Monoclinic Cs2CaCu2S4 from first principles

This crystal was modelled from Cs2CaCd2S4 (C2/m) by replacing Cd by Cu.

We optimised the atoms and lattice with plane-wave r2SCAN, keeping the symmetry. For comparison we relaxed it with the hybrid HSE06, PBEsol and the machine-learned potential PET-OMAD-S.

Computing times, on virtual CPUs of a shared AMD EPYC server
Method | k-points | One run
r2SCAN | 8×4×8 | 1.7 min on 1 CPU
PBEsol | 8×4×8 | 61 s on 1 CPU
r2SCAN+SOC | 8×4×8 | 2 min on 2 CPUs
HSE06 | 8×4×8 | 60 s on 8 CPUs
PET-OMAD-S | n/a | under 1 s on 1 CPU
One run is the wall time to compute the 9-atom cell from scratch, at fixed geometry with those k-points, plus any analysis of its bands, orbitals and charges, which differs between methods.

The formation energy's elemental references include the S8 molecule. HSE06 tends to make a metal's bands too wide and its moments too large, so a GGA is often nearer to measurement. The density of states is a broadened average over interpolated bands, and can be 20% or more from the value at the Fermi level itself.

The crystal is monoclinic (C2/m). Its primitive cell in POSCAR format:
Cs2CaCu2S4
1.0
0 4.0044 0
-2.4582 0 7.5839
7.6586 -2.0022 -0.1051
S Ca Cu Cs
4 1 2 2
Direct
0.1995 0.1274 0.399
0.8005 0.8726 0.601
0.4727 0.2225 0.9454
0.5273 0.7775 0.0546
0 0 0
0.3267 0.0291 0.6534
0.6733 0.9709 0.3466
0.134 0.5485 0.2679
0.866 0.4515 0.7321

Property | r2SCAN | HSE06 | PBEsol | PET-OMAD-S
Formation energy (eV/atom) | −1.129 | −0.965 | −0.986 | −0.985
Volume per atom (Å³) | 25.73 | 26.46 | 24.52 | 24.35
Bulk modulus (GPa) | 31 | n/a | 31 | 33
Density of states at E_F (states/eV per atom) | 0.74 | 0.41 | 0.76 | n/a
Shear modulus (GPa) | 18 | n/a | 18 | 16
Debye temperature from elasticity (K) | 235 | n/a | 234 | 223
Highest phonon at Γ (cm⁻¹) | n/a | 283 | 290 | 286

It has no band gap in r2SCAN, and the states at the Fermi level are mainly S p and Cu d. It has none in HSE06 either.

At 0 K, PBEsol finds no imaginary vibration at the zone centre.